Trigonal Hg2PH from first principles

Hg2PH was built from Zn2PF (R3m; itself made from ZnS by substitution) by replacing Zn by Hg, then replacing F by H.

We optimised the atoms and lattice with plane-wave PBEsol in Quantum ESPRESSO, keeping the symmetry. For comparison we relaxed it with the machine-learned potential PET-MAD-S 1.6.

Computing times, on virtual CPUs of a shared server
Method | k-points | One run
PBEsol (Quantum ESPRESSO) | 11×11×11 | 1.7 min on 4 CPUs
PET-MAD-S 1.6 | n/a | 1.1 s on 1 CPU
One run is the wall time to compute the 4-atom cell from scratch, at fixed geometry with those k-points, plus any analysis of its bands, orbitals and charges, which differs between methods.

A machine-learned potential finds that this structure, once disturbed, distorts and gains at least 232 meV per atom. The density of states is a broadened average over interpolated bands, and can be 20% or more from the value at the Fermi level itself. The formation energy's elemental references include orthorhombic P. The Fermi velocity is from interpolated bands, which at times puts it 10 to 20% too low.

Trigonal, R3m (No. 160, hexagonal axes), with a = 4.162 Å, c = 15.891 Å
H 3a (0, 0, 0.6286)
P 3a (0, 0, 0.1313)
Hg 3a (0, 0, 0.9768), 3a (0, 0, 0.5133)

Property | PBEsol | PET-MAD-S 1.6
Formation energy (eV/atom) | 0.412 | 0.490
Volume per atom (Å³) | 19.87 | 20.50
Density of states at E_F (states/eV per atom) | 0.33 | n/a
Mean Fermi velocity (10⁵ m/s) | 5.2 | n/a

It has no band gap in PBEsol.

At 0 K, PET-MAD-S 1.6 finds it unstable, with imaginary vibration at the zone centre (down to 336i cm⁻¹). In PBEsol it is unstable against its elements.